Ag2GaSbSe4 (Cmme)

This crystal was derived from Ag2InSbSe4 (I-4m2) by rearranging the Ag and Sb atoms into a pattern of space group Cmme, then replacing In by Ga.

The geometry is from r2SCAN (VASP, 450 eV cutoff) under symmetry constraints. Values from PBEsol (VASP) and the machine-learned potential PET-MAD-S 1.6 follow a separate relaxation.

Computing times, on virtual CPUs of a shared AMD EPYC server
Method | k-points | One run
r2SCAN (VASP) | 5×5×4 | not given
r2SCAN (GPAW) | 5×5×4 | 22 min on 8 CPUs
PBEsol (VASP) | 5×5×4 | not given
PET-MAD-S 1.6 | n/a | under 1 s on 1 CPU
One run is the wall time to compute the 16-atom cell from scratch, at fixed geometry with those k-points, plus any analysis of its bands, orbitals and charges, which differs between methods.

A machine-learned potential finds that this structure, once disturbed, distorts and gains at least 59 meV per atom. The density of states is a broadened average over interpolated bands, and can be 20% or more from the value at the Fermi level itself.

data_Ag2GaSbSe4
_symmetry_space_group_name_H-M 'Cmme'
_symmetry_Int_Tables_number 67
_cell_length_a 7.929
_cell_length_b 11.264
_cell_length_c 7.931
_cell_angle_alpha 90
_cell_angle_beta 90
_cell_angle_gamma 90
loop_
_atom_site_label
_atom_site_fract_x
_atom_site_fract_y
_atom_site_fract_z
Se1 0 0.0233 0.2537
Se2 0.25 0.25 0.5
Se3 0.25 0.25 0
Ag1 0 0.25 0.7441
Ag2 0.25 0 0.5
Sb1 0.25 0 0
Ga1 0 0.25 0.2625

At 0 K, PET-MAD-S 1.6 finds it unstable, with imaginary vibration at the zone centre (down to 105i cm⁻¹).

Property | r2SCAN | PBEsol | PET-MAD-S 1.6
Formation energy (eV/atom) | −0.256 | −0.216 | −0.247
Volume per atom (Å³) | 22.13 | 21.31 | 22.31
Bulk modulus (GPa) | n/a | n/a | 63
Density of states within 0.4 eV of E_F (states/eV per atom) | 0.24 | 0.29 | n/a

It has no band gap in r2SCAN, and the states at the Fermi level are mainly Se p and Ag d.